Relaxed structures: W2IrNi

A uniaxial stress strained W2IrNi along [100]. Positive strain is tensile. Indices refer to the conventional cell of the ordered crystal (Pmm2). The atoms and the rest of the lattice relaxed, so that the only stress is the imposed one.

W2IrNi (Pmm2), relaxed in BEEF-vdW (VASP):
{"group": "Pmm2", "cell": {"a": 2.754, "b": 4.391, "c": 4.79}, "sites": [["Ir", "1d", 0.5, 0.5, 0.3373], ["Ni", "1c", 0.5, 0, 0.6749], ["W", "1a", 0, 0, 0.1669], ["W", "1b", 0, 0.5, 0.8209]]}

W2IrNi (Pmm2), relaxed in r2SCAN+SOC (our DFT code):
{"group": "Pmm2", "cell": {"a": 2.728, "b": 4.348, "c": 4.75}, "sites": [["Ir", "1d", 0.5, 0.5, 0.338], ["Ni", "1c", 0.5, 0, 0.6748], ["W", "1a", 0, 0, 0.167], ["W", "1b", 0, 0.5, 0.8203]]}

W2IrNi (Pmm2), relaxed in HSE12s (our DFT code):
{"group": "Pmm2", "cell": {"a": 2.71, "b": 4.325, "c": 4.731}, "sites": [["Ir", "1d", 0.5, 0.5, 0.3389], ["Ni", "1c", 0.5, 0, 0.6733], ["W", "1a", 0, 0, 0.1687], ["W", "1b", 0, 0.5, 0.8191]]}

W2IrNi (Pmm2), -3% uniaxial strain along [100], relaxed in r2SCAN (our DFT code):
{"group": "Pmm2", "cell": {"a": 2.646, "b": 4.373, "c": 4.799}, "sites": [["Ir", "1d", 0.5, 0.5, 0.3406], ["Ni", "1c", 0.5, 0, 0.6727], ["W", "1a", 0, 0, 0.1645], ["W", "1b", 0, 0.5, 0.8222]]}

W2IrNi (Pmm2), -3% uniaxial strain along [100], relaxed in PBEsol (our DFT code):
{"group": "Pmm2", "cell": {"a": 2.638, "b": 4.36, "c": 4.775}, "sites": [["Ir", "1d", 0.5, 0.5, 0.34], ["Ni", "1c", 0.5, 0, 0.6727], ["W", "1a", 0, 0, 0.1652], ["W", "1b", 0, 0.5, 0.8222]]}

W2IrNi (Pmm2), -3% uniaxial strain along [100], relaxed in BEEF-vdW (VASP):
{"group": "Pmm2", "cell": {"a": 2.671, "b": 4.416, "c": 4.835}, "sites": [["Ir", "1d", 0.5, 0.5, 0.3399], ["Ni", "1c", 0.5, 0, 0.6724], ["W", "1a", 0, 0, 0.165], ["W", "1b", 0, 0.5, 0.8228]]}

W2IrNi (Pmm2), -3% uniaxial strain along [100], relaxed in r2SCAN+SOC (our DFT code):
{"group": "Pmm2", "cell": {"a": 2.647, "b": 4.372, "c": 4.796}, "sites": [["Ir", "1d", 0.5, 0.5, 0.3403], ["Ni", "1c", 0.5, 0, 0.6726], ["W", "1a", 0, 0, 0.165], ["W", "1b", 0, 0.5, 0.8221]]}

W2IrNi (Pmm2), -3% uniaxial strain along [100], relaxed in HSE12s (our DFT code):
{"group": "Pmm2", "cell": {"a": 2.629, "b": 4.349, "c": 4.773}, "sites": [["Ir", "1d", 0.5, 0.5, 0.3401], ["Ni", "1c", 0.5, 0, 0.6714], ["W", "1a", 0, 0, 0.1676], ["W", "1b", 0, 0.5, 0.8209]]}

W2IrNi (Pmm2), -3% uniaxial strain along [100], relaxed in HSE06 (our DFT code):
{"group": "Pmm2", "cell": {"a": 2.634, "b": 4.359, "c": 4.785}, "sites": [["Ir", "1d", 0.5, 0.5, 0.3399], ["Ni", "1c", 0.5, 0, 0.672], ["W", "1a", 0, 0, 0.1671], ["W", "1b", 0, 0.5, 0.8209]]}

W2IrNi (Pmm2), -1.5% uniaxial strain along [100], relaxed in r2SCAN (our DFT code):
{"group": "Pmm2", "cell": {"a": 2.686, "b": 4.36, "c": 4.777}, "sites": [["Ir", "1d", 0.5, 0.5, 0.3395], ["Ni", "1c", 0.5, 0, 0.6739], ["W", "1a", 0, 0, 0.1653], ["W", "1b", 0, 0.5, 0.8213]]}

W2IrNi (Pmm2), -1.5% uniaxial strain along [100], relaxed in PBEsol (our DFT code):
{"group": "Pmm2", "cell": {"a": 2.679, "b": 4.347, "c": 4.753}, "sites": [["Ir", "1d", 0.5, 0.5, 0.3388], ["Ni", "1c", 0.5, 0, 0.6739], ["W", "1a", 0, 0, 0.1661], ["W", "1b", 0, 0.5, 0.8213]]}

W2IrNi (Pmm2), -1.5% uniaxial strain along [100], relaxed in BEEF-vdW (VASP):
{"group": "Pmm2", "cell": {"a": 2.713, "b": 4.403, "c": 4.813}, "sites": [["Ir", "1d", 0.5, 0.5, 0.3386], ["Ni", "1c", 0.5, 0, 0.6737], ["W", "1a", 0, 0, 0.1658], ["W", "1b", 0, 0.5, 0.8218]]}

W2IrNi (Pmm2), -1.5% uniaxial strain along [100], relaxed in r2SCAN+SOC (our DFT code):
{"group": "Pmm2", "cell": {"a": 2.688, "b": 4.36, "c": 4.773}, "sites": [["Ir", "1d", 0.5, 0.5, 0.3391], ["Ni", "1c", 0.5, 0, 0.6737], ["W", "1a", 0, 0, 0.166], ["W", "1b", 0, 0.5, 0.8212]]}

W2IrNi (Pmm2), -1.5% uniaxial strain along [100], relaxed in HSE12s (our DFT code):
{"group": "Pmm2", "cell": {"a": 2.669, "b": 4.338, "c": 4.753}, "sites": [["Ir", "1d", 0.5, 0.5, 0.3396], ["Ni", "1c", 0.5, 0, 0.6723], ["W", "1a", 0, 0, 0.1682], ["W", "1b", 0, 0.5, 0.82]]}

W2IrNi (Pmm2), -1.5% uniaxial strain along [100], relaxed in HSE06 (our DFT code):
{"group": "Pmm2", "cell": {"a": 2.675, "b": 4.349, "c": 4.765}, "sites": [["Ir", "1d", 0.5, 0.5, 0.3394], ["Ni", "1c", 0.5, 0, 0.6729], ["W", "1a", 0, 0, 0.1678], ["W", "1b", 0, 0.5, 0.82]]}

W2IrNi (Pmm2), +1.5% uniaxial strain along [100], relaxed in r2SCAN (our DFT code):
{"group": "Pmm2", "cell": {"a": 2.768, "b": 4.335, "c": 4.731}, "sites": [["Ir", "1d", 0.5, 0.5, 0.3371], ["Ni", "1c", 0.5, 0, 0.676], ["W", "1a", 0, 0, 0.1675], ["W", "1b", 0, 0.5, 0.8194]]}

W2IrNi (Pmm2), +1.5% uniaxial strain along [100], relaxed in PBEsol (our DFT code):
{"group": "Pmm2", "cell": {"a": 2.76, "b": 4.321, "c": 4.709}, "sites": [["Ir", "1d", 0.5, 0.5, 0.3365], ["Ni", "1c", 0.5, 0, 0.6759], ["W", "1a", 0, 0, 0.1682], ["W", "1b", 0, 0.5, 0.8194]]}

W2IrNi (Pmm2), +1.5% uniaxial strain along [100], relaxed in BEEF-vdW (VASP):
{"group": "Pmm2", "cell": {"a": 2.795, "b": 4.378, "c": 4.768}, "sites": [["Ir", "1d", 0.5, 0.5, 0.3364], ["Ni", "1c", 0.5, 0, 0.6758], ["W", "1a", 0, 0, 0.1679], ["W", "1b", 0, 0.5, 0.82]]}

W2IrNi (Pmm2), +1.5% uniaxial strain along [100], relaxed in r2SCAN+SOC (our DFT code):
{"group": "Pmm2", "cell": {"a": 2.769, "b": 4.335, "c": 4.729}, "sites": [["Ir", "1d", 0.5, 0.5, 0.3372], ["Ni", "1c", 0.5, 0, 0.6756], ["W", "1a", 0, 0, 0.1679], ["W", "1b", 0, 0.5, 0.8194]]}

W2IrNi (Pmm2), +1.5% uniaxial strain along [100], relaxed in HSE12s (our DFT code):
{"group": "Pmm2", "cell": {"a": 2.751, "b": 4.31, "c": 4.711}, "sites": [["Ir", "1d", 0.5, 0.5, 0.3384], ["Ni", "1c", 0.5, 0, 0.6743], ["W", "1a", 0, 0, 0.1691], ["W", "1b", 0, 0.5, 0.8182]]}

W2IrNi (Pmm2), +1.5% uniaxial strain along [100], relaxed in HSE06 (our DFT code):
{"group": "Pmm2", "cell": {"a": 2.756, "b": 4.322, "c": 4.722}, "sites": [["Ir", "1d", 0.5, 0.5, 0.3381], ["Ni", "1c", 0.5, 0, 0.6748], ["W", "1a", 0, 0, 0.1688], ["W", "1b", 0, 0.5, 0.8182]]}

W2IrNi (Pmm2), +3% uniaxial strain along [100], relaxed in r2SCAN (our DFT code):
{"group": "Pmm2", "cell": {"a": 2.809, "b": 4.321, "c": 4.711}, "sites": [["Ir", "1d", 0.5, 0.5, 0.3366], ["Ni", "1c", 0.5, 0, 0.6766], ["W", "1a", 0, 0, 0.1683], ["W", "1b", 0, 0.5, 0.8185]]}

W2IrNi (Pmm2), +3% uniaxial strain along [100], relaxed in PBEsol (our DFT code):
{"group": "Pmm2", "cell": {"a": 2.801, "b": 4.307, "c": 4.689}, "sites": [["Ir", "1d", 0.5, 0.5, 0.336], ["Ni", "1c", 0.5, 0, 0.6765], ["W", "1a", 0, 0, 0.169], ["W", "1b", 0, 0.5, 0.8184]]}

W2IrNi (Pmm2), +3% uniaxial strain along [100], relaxed in BEEF-vdW (VASP):
{"group": "Pmm2", "cell": {"a": 2.837, "b": 4.363, "c": 4.749}, "sites": [["Ir", "1d", 0.5, 0.5, 0.3359], ["Ni", "1c", 0.5, 0, 0.6764], ["W", "1a", 0, 0, 0.1686], ["W", "1b", 0, 0.5, 0.819]]}

W2IrNi (Pmm2), +3% uniaxial strain along [100], relaxed in r2SCAN+SOC (our DFT code):
{"group": "Pmm2", "cell": {"a": 2.81, "b": 4.321, "c": 4.708}, "sites": [["Ir", "1d", 0.5, 0.5, 0.3366], ["Ni", "1c", 0.5, 0, 0.6762], ["W", "1a", 0, 0, 0.1688], ["W", "1b", 0, 0.5, 0.8185]]}

W2IrNi (Pmm2), +3% uniaxial strain along [100], relaxed in HSE12s (our DFT code):
{"group": "Pmm2", "cell": {"a": 2.791, "b": 4.292, "c": 4.693}, "sites": [["Ir", "1d", 0.5, 0.5, 0.338], ["Ni", "1c", 0.5, 0, 0.6752], ["W", "1a", 0, 0, 0.1695], ["W", "1b", 0, 0.5, 0.8173]]}

W2IrNi (Pmm2), +3% uniaxial strain along [100], relaxed in HSE06 (our DFT code):
{"group": "Pmm2", "cell": {"a": 2.797, "b": 4.306, "c": 4.703}, "sites": [["Ir", "1d", 0.5, 0.5, 0.3377], ["Ni", "1c", 0.5, 0, 0.6756], ["W", "1a", 0, 0, 0.1693], ["W", "1b", 0, 0.5, 0.8174]]}

W2IrNi (Pmm2), +3% uniaxial strain along [100], other dimensions held, relaxed in r2SCAN (our DFT code):
{"group": "Pmm2", "cell": {"a": 2.809, "b": 4.347, "c": 4.753}, "sites": [["Ir", "1d", 0.5, 0.5, 0.3369], ["Ni", "1c", 0.5, 0, 0.6768], ["W", "1a", 0, 0, 0.1675], ["W", "1b", 0, 0.5, 0.8188]]}

W2IrNi (Pmm2), +3% uniaxial strain along [100], other dimensions held, relaxed in PBEsol (our DFT code):
{"group": "Pmm2", "cell": {"a": 2.801, "b": 4.335, "c": 4.73}, "sites": [["Ir", "1d", 0.5, 0.5, 0.3362], ["Ni", "1c", 0.5, 0, 0.6767], ["W", "1a", 0, 0, 0.1684], ["W", "1b", 0, 0.5, 0.8187]]}

W2IrNi (Pmm2), +3% uniaxial strain along [100], other dimensions held, relaxed in BEEF-vdW (VASP):
{"group": "Pmm2", "cell": {"a": 2.837, "b": 4.391, "c": 4.79}, "sites": [["Ir", "1d", 0.5, 0.5, 0.3361], ["Ni", "1c", 0.5, 0, 0.6765], ["W", "1a", 0, 0, 0.1679], ["W", "1b", 0, 0.5, 0.8194]]}

W2IrNi (Pmm2), +3% uniaxial strain along [100], other dimensions held, relaxed in r2SCAN+SOC (our DFT code):
{"group": "Pmm2", "cell": {"a": 2.81, "b": 4.348, "c": 4.75}, "sites": [["Ir", "1d", 0.5, 0.5, 0.3369], ["Ni", "1c", 0.5, 0, 0.6763], ["W", "1a", 0, 0, 0.168], ["W", "1b", 0, 0.5, 0.8188]]}

W2IrNi (Pmm2), +3% uniaxial strain along [100], other dimensions held, relaxed in HSE12s (our DFT code):
{"group": "Pmm2", "cell": {"a": 2.791, "b": 4.326, "c": 4.731}, "sites": [["Ir", "1d", 0.5, 0.5, 0.3382], ["Ni", "1c", 0.5, 0, 0.6751], ["W", "1a", 0, 0, 0.1692], ["W", "1b", 0, 0.5, 0.8175]]}

W2IrNi (Pmm2), +3% uniaxial strain along [100], other dimensions held, relaxed in HSE06 (our DFT code):
{"group": "Pmm2", "cell": {"a": 2.797, "b": 4.336, "c": 4.743}, "sites": [["Ir", "1d", 0.5, 0.5, 0.338], ["Ni", "1c", 0.5, 0, 0.6756], ["W", "1a", 0, 0, 0.1688], ["W", "1b", 0, 0.5, 0.8176]]}
